Relaxed structures: Sc4RuPd3

In Sc4RuPd3, one Ru atom in 4 was replaced by Fe, Ni or Ir. All runs used one cell of 32 atoms, in which the atoms and the lattice relaxed.

Sc4RuPd3 (P4/mmm), relaxed in r2SCAN:
{"group": "P4/mmm", "cell": {"a": 3.237, "c": 13.311}, "sites": [["Pd", "1d", 0.5, 0.5, 0.5], ["Pd", "2h", 0.5, 0.5, 0.2474], ["Ru", "1c", 0.5, 0.5, 0], ["Sc", "2g", 0, 0, 0.1155], ["Sc", "2g", 0, 0, 0.3721]]}

Sc4RuPd3 (P4/mmm), relaxed in PBEsol:
{"group": "P4/mmm", "cell": {"a": 3.206, "c": 13.225}, "sites": [["Pd", "1d", 0.5, 0.5, 0.5], ["Pd", "2h", 0.5, 0.5, 0.2471], ["Ru", "1c", 0.5, 0.5, 0], ["Sc", "2g", 0, 0, 0.1157], ["Sc", "2g", 0, 0, 0.372]]}

Sc4RuPd3 (P4/mmm), relaxed in HSE06:
{"group": "P4/mmm", "cell": {"a": 3.236, "c": 13.37}, "sites": [["Pd", "1d", 0.5, 0.5, 0.5], ["Pd", "2h", 0.5, 0.5, 0.2465], ["Ru", "1c", 0.5, 0.5, 0], ["Sc", "2g", 0, 0, 0.1142], ["Sc", "2g", 0, 0, 0.3715]]}

Sc4RuPd3 (P4/mmm), relaxed in HISS:
{"group": "P4/mmm", "cell": {"a": 3.239, "c": 13.353}, "sites": [["Pd", "1d", 0.5, 0.5, 0.5], ["Pd", "2h", 0.5, 0.5, 0.2461], ["Ru", "1c", 0.5, 0.5, 0], ["Sc", "2g", 0, 0, 0.1138], ["Sc", "2g", 0, 0, 0.3714]]}

Fe substituting for Ru in Sc4RuPd3 (P4/mmm), 1 in 4, relaxed in r2SCAN:
{"group": "I4/mmm", "cell": {"a": 6.452, "c": 26.664}, "sites": [["Fe", "2b", 0, 0, 0.5], ["Pd", "4d", 0, 0.5, 0.25], ["Pd", "4e", 0, 0, 0.1224], ["Pd", "4e", 0, 0, 0.2519], ["Pd", "4e", 0, 0, 0.3765], ["Pd", "8g", 0, 0.5, 0.1236], ["Ru", "2a", 0, 0, 0], ["Ru", "4c", 0, 0.5, 0], ["Sc", "16m", 0.2478, 0.2478, 0.4428], ["Sc", "16m", 0.249, 0.249, 0.1858]]}

Fe substituting for Ru in Sc4RuPd3 (P4/mmm), 1 in 4, relaxed in PBEsol:
{"group": "I4/mmm", "cell": {"a": 6.39, "c": 26.487}, "sites": [["Fe", "2b", 0, 0, 0.5], ["Pd", "4d", 0, 0.5, 0.25], ["Pd", "4e", 0, 0, 0.1223], ["Pd", "4e", 0, 0, 0.2516], ["Pd", "4e", 0, 0, 0.3763], ["Pd", "8g", 0, 0.5, 0.1233], ["Ru", "2a", 0, 0, 0], ["Ru", "4c", 0, 0.5, 0], ["Sc", "16m", 0.2477, 0.2477, 0.4427], ["Sc", "16m", 0.2489, 0.2489, 0.1857]]}

Fe substituting for Ru in Sc4RuPd3 (P4/mmm), 1 in 4, relaxed in HSE06:
{"group": "I4/mmm", "cell": {"a": 6.46, "c": 26.728}, "sites": [["Fe", "2a", 0, 0, 0], ["Pd", "4d", 0, 0.5, 0.25], ["Pd", "4e", 0, 0, 0.123], ["Pd", "4e", 0, 0, 0.2468], ["Pd", "4e", 0, 0, 0.3781], ["Pd", "8g", 0, 0.5, 0.1233], ["Ru", "2b", 0, 0, 0.5], ["Ru", "4c", 0, 0.5, 0], ["Sc", "16m", 0.2482, 0.2482, 0.0567], ["Sc", "16m", 0.2488, 0.2488, 0.3144]]}

Ni substituting for Ru in Sc4RuPd3 (P4/mmm), 1 in 4, relaxed in r2SCAN:
{"group": "I4/mmm", "cell": {"a": 6.456, "c": 26.725}, "sites": [["Ni", "2b", 0, 0, 0.5], ["Pd", "4d", 0, 0.5, 0.25], ["Pd", "4e", 0, 0, 0.1233], ["Pd", "4e", 0, 0, 0.2493], ["Pd", "4e", 0, 0, 0.3765], ["Pd", "8g", 0, 0.5, 0.1233], ["Ru", "2a", 0, 0, 0], ["Ru", "4c", 0, 0.5, 0], ["Sc", "16m", 0.2497, 0.2497, 0.0579], ["Sc", "16m", 0.2498, 0.2498, 0.314]]}

Ni substituting for Ru in Sc4RuPd3 (P4/mmm), 1 in 4, relaxed in PBEsol:
{"group": "I4/mmm", "cell": {"a": 6.397, "c": 26.538}, "sites": [["Ni", "2a", 0, 0, 0], ["Pd", "4d", 0, 0.5, 0.25], ["Pd", "4e", 0, 0, 0.1236], ["Pd", "4e", 0, 0, 0.2504], ["Pd", "4e", 0, 0, 0.377], ["Pd", "8g", 0, 0.5, 0.1232], ["Ru", "2b", 0, 0, 0.5], ["Ru", "4c", 0, 0.5, 0], ["Sc", "16m", 0.2499, 0.2499, 0.4421], ["Sc", "16m", 0.25, 0.25, 0.186]]}

Ni substituting for Ru in Sc4RuPd3 (P4/mmm), 1 in 4, relaxed in HSE06:
{"group": "I4/mmm", "cell": {"a": 6.451, "c": 26.878}, "sites": [["Ni", "2b", 0, 0, 0.5], ["Pd", "4d", 0, 0.5, 0.25], ["Pd", "4e", 0, 0, 0.123], ["Pd", "4e", 0, 0, 0.2491], ["Pd", "4e", 0, 0, 0.3764], ["Pd", "8g", 0, 0.5, 0.1227], ["Ru", "2a", 0, 0, 0], ["Ru", "4c", 0, 0.5, 0], ["Sc", "16m", 0.249, 0.249, 0.0575], ["Sc", "16m", 0.2498, 0.2498, 0.3142]]}

Ir substituting for Ru in Sc4RuPd3 (P4/mmm), 1 in 4, relaxed in r2SCAN:
{"group": "I4/mmm", "cell": {"a": 6.455, "c": 26.811}, "sites": [["Ir", "2b", 0, 0, 0.5], ["Pd", "4d", 0, 0.5, 0.25], ["Pd", "4e", 0, 0, 0.1239], ["Pd", "4e", 0, 0, 0.2491], ["Pd", "4e", 0, 0, 0.3761], ["Pd", "8g", 0, 0.5, 0.1234], ["Ru", "2a", 0, 0, 0], ["Ru", "4c", 0, 0.5, 0], ["Sc", "16m", 0.2488, 0.2488, 0.0582], ["Sc", "16m", 0.2495, 0.2495, 0.3139]]}

Ir substituting for Ru in Sc4RuPd3 (P4/mmm), 1 in 4, relaxed in PBEsol:
{"group": "I4/mmm", "cell": {"a": 6.394, "c": 26.642}, "sites": [["Ir", "2b", 0, 0, 0.5], ["Pd", "4d", 0, 0.5, 0.25], ["Pd", "4e", 0, 0, 0.1238], ["Pd", "4e", 0, 0, 0.2492], ["Pd", "4e", 0, 0, 0.3764], ["Pd", "8g", 0, 0.5, 0.1234], ["Ru", "2a", 0, 0, 0], ["Ru", "4c", 0, 0.5, 0], ["Sc", "16m", 0.2488, 0.2488, 0.0583], ["Sc", "16m", 0.2495, 0.2495, 0.3138]]}

Ir substituting for Ru in Sc4RuPd3 (P4/mmm), 1 in 4, relaxed in HSE06:
{"group": "I4/mmm", "cell": {"a": 6.452, "c": 26.932}, "sites": [["Ir", "2a", 0, 0, 0], ["Pd", "4d", 0, 0.5, 0.25], ["Pd", "4e", 0, 0, 0.1233], ["Pd", "4e", 0, 0, 0.2512], ["Pd", "4e", 0, 0, 0.3764], ["Pd", "8g", 0, 0.5, 0.123], ["Ru", "2b", 0, 0, 0.5], ["Ru", "4c", 0, 0.5, 0], ["Sc", "16m", 0.2487, 0.2487, 0.4424], ["Sc", "16m", 0.2494, 0.2494, 0.1859]]}

Ir substituting for Ru in Sc4RuPd3 (P4/mmm), 1 in 4, relaxed in HISS:
{"group": "I4/mmm", "cell": {"a": 6.455, "c": 26.9}, "sites": [["Ir", "2b", 0, 0, 0.5], ["Pd", "4d", 0, 0.5, 0.25], ["Pd", "4e", 0, 0, 0.1235], ["Pd", "4e", 0, 0, 0.2483], ["Pd", "4e", 0, 0, 0.3771], ["Pd", "8g", 0, 0.5, 0.1228], ["Ru", "2a", 0, 0, 0], ["Ru", "4c", 0, 0.5, 0], ["Sc", "16m", 0.2487, 0.2487, 0.0574], ["Sc", "16m", 0.2493, 0.2493, 0.3142]]}
